Relaxed structures: TiO2

In TiO2, a fraction x of the Ti atoms was replaced by Sn. Every composition used one cell of 12 atoms with 4 of these sites, and the atoms and the lattice relaxed.

Ti3SnO8 (C222), relaxed in r2SCAN (VASP):
{"group": "C222", "cell": {"a": 5.405, "b": 9.921, "c": 5.408}, "sites": [["O", "4g", 0, 0.2056, 0], ["O", "4h", 0, 0.2913, 0.5], ["O", "8l", 0.2432, 0.0494, 0.2421], ["Sn", "2c", 0, 0.5, 0.5], ["Ti", "2a", 0, 0, 0], ["Ti", "4k", 0.25, 0.25, 0.2439]]}

Ti3SnO8 (C222), relaxed in PBEsol (VASP):
{"group": "C222", "cell": {"a": 5.384, "b": 9.965, "c": 5.387}, "sites": [["O", "4g", 0, 0.2049, 0], ["O", "4h", 0, 0.2917, 0.5], ["O", "8l", 0.2423, 0.0507, 0.2414], ["Sn", "2c", 0, 0.5, 0.5], ["Ti", "2a", 0, 0, 0], ["Ti", "4k", 0.25, 0.25, 0.2434]]}

Ti3SnO8 (C222), relaxed in AM05 (SIESTA):
{"group": "C222", "cell": {"a": 5.39, "b": 10.069, "c": 5.395}, "sites": [["O", "4g", 0, 0.2047, 0], ["O", "4h", 0, 0.2918, 0.5], ["O", "8l", 0.2406, 0.0528, 0.2395], ["Sn", "2c", 0, 0.5, 0.5], ["Ti", "2a", 0, 0, 0], ["Ti", "4k", 0.25, 0.25, 0.2423]]}

TiSnO4 (started in I-4m2), relaxed in LAK (VASP):
{"group": "F222", "cell": {"a": 5.489, "b": 5.496, "c": 10.256}, "sites": [["O", "8g", 0, 0, 0.3045], ["O", "8h", 0.25, 0.25, 0.0426], ["Sn", "4c", 0.25, 0.25, 0.25], ["Ti", "4b", 0, 0, 0.5]]}

TiSnO4 (I-4m2), relaxed in AM05 (SIESTA):
{"group": "I-4m2", "cell": {"a": 3.862, "c": 10.451}, "sites": [["O", "4e", 0, 0, 0.3099], ["O", "4f", 0, 0.5, 0.0428], ["Sn", "2c", 0, 0.5, 0.25], ["Ti", "2b", 0, 0, 0.5]]}

TiSn3O8 (C222), relaxed in r2SCAN (VASP):
{"group": "C222", "cell": {"a": 5.561, "b": 10.22, "c": 5.565}, "sites": [["O", "4g", 0, 0.298, 0], ["O", "4h", 0, 0.1969, 0.5], ["O", "8l", 0.2433, 0.0447, 0.2577], ["Sn", "2b", 0, 0.5, 0], ["Sn", "4k", 0.25, 0.25, 0.2538], ["Ti", "2d", 0, 0, 0.5]]}

TiSn3O8 (C222), relaxed in PBEsol (VASP):
{"group": "C222", "cell": {"a": 5.559, "b": 10.276, "c": 5.564}, "sites": [["O", "4g", 0, 0.299, 0], ["O", "4h", 0, 0.1952, 0.5], ["O", "8l", 0.2425, 0.0455, 0.2586], ["Sn", "2b", 0, 0.5, 0], ["Sn", "4k", 0.25, 0.25, 0.2541], ["Ti", "2d", 0, 0, 0.5]]}

TiSn3O8 (C222), relaxed in AM05 (SIESTA):
{"group": "C222", "cell": {"a": 5.609, "b": 10.418, "c": 5.615}, "sites": [["O", "4g", 0, 0.3005, 0], ["O", "4h", 0, 0.1922, 0.5], ["O", "8l", 0.2411, 0.0462, 0.2603], ["Sn", "2b", 0, 0.5, 0], ["Sn", "4k", 0.25, 0.25, 0.2551], ["Ti", "2d", 0, 0, 0.5]]}

SnO2 (Fddd), relaxed in r2SCAN (VASP):
{"group": "Fddd", "origin": 2, "cell": {"a": 5.663, "b": 5.664, "c": 10.228}, "sites": [["O", "16g", 0.125, 0.125, 0.3286], ["Sn", "8a", 0.125, 0.125, 0.125]]}

SnO2 (started in Fddd), relaxed in PBEsol (VASP):
{"group": "I4_1/amd", "origin": 2, "cell": {"a": 4.015, "c": 10.264}, "sites": [["O", "8e", 0, 0.25, 0.1721], ["Sn", "4b", 0, 0.25, 0.375]]}

SnO2 (started in Fddd), relaxed in AM05 (SIESTA):
{"group": "I4_1/amd", "origin": 2, "cell": {"a": 4.073, "c": 10.383}, "sites": [["O", "8e", 0, 0.25, 0.0767], ["Sn", "4a", 0, 0.25, 0.875]]}
